Crystal record: Al3Hf2C2N3 (Imm2)

This crystal was modelled from Ti3Hf2C2N3 (Imm2; itself made from TiN by substitution) by replacing Ti by Al.

Method
We optimised the atoms and lattice with plane-wave r2SCAN in VASP, keeping the symmetry. We then ran LAK (VASP) on the result. For comparison we relaxed it with PBE (VASP) and the machine-learned potential MACE-MPA-0.

Computing times, on virtual CPUs of a shared server
Method | k-points | One run
r2SCAN (VASP) | 10×10×10 | not given
r2SCAN (GPAW) | 10×10×10 | 29 min on 8 CPUs
PBE (VASP) | 10×10×10 | not given
LAK (VASP) | 10×10×10 | not given
MACE-MPA-0 | n/a | under 1 s on 1 CPU
One run is the wall time to compute the 10-atom cell from scratch, at fixed geometry with those k-points, plus any analysis of its bands, orbitals and charges, which differs between methods.

The formation energy's elemental references include diamond-cubic C. In r2SCAN, the conduction edge lies off the points of symmetry and was only roughly located, which at times puts the electron mass 10% or more off.

Structure
The crystal is orthorhombic, Imm2 (No. 44), with a = 3.077 Å, b = 4.356 Å, c = 15.326 Å. Its sites are C 2b (1/2, 0, 0.3086), 2b (0, 1/2, 0.1996); N 2b (1/2, 0, 0.0885), 2b (1/2, 0, 0.4924), 2b (0, 1/2, 0.4045); Al 2a (0, 0, 0.9920), 2a (0, 0, 0.4001), 2a (0, 0, 0.8062); Hf 2a (0, 0, 0.2114), 2a (0, 0, 0.5967).

Properties
Property | Method and value
Band gap (eV) | r2SCAN gives 0.49, PBE gives 0.20, LAK gives 0.69
Formation energy (eV/atom) | r2SCAN gives −1.105, PBE gives −0.890, MACE-MPA-0 gives −0.904
Volume per atom (Å³) | r2SCAN gives 10.27, PBE gives 10.46, MACE-MPA-0 gives 10.44
Harmonic-mean electron mass (m_e) | r2SCAN gives 0.370, LAK gives 0.389

In r2SCAN the gap is indirect; the valence edge is mainly C p and N p; the conduction edge is mainly Hf d.

Stability
At 0 K, MACE-MPA-0 finds it unstable, with imaginary vibration at the zone centre (down to 98i cm⁻¹).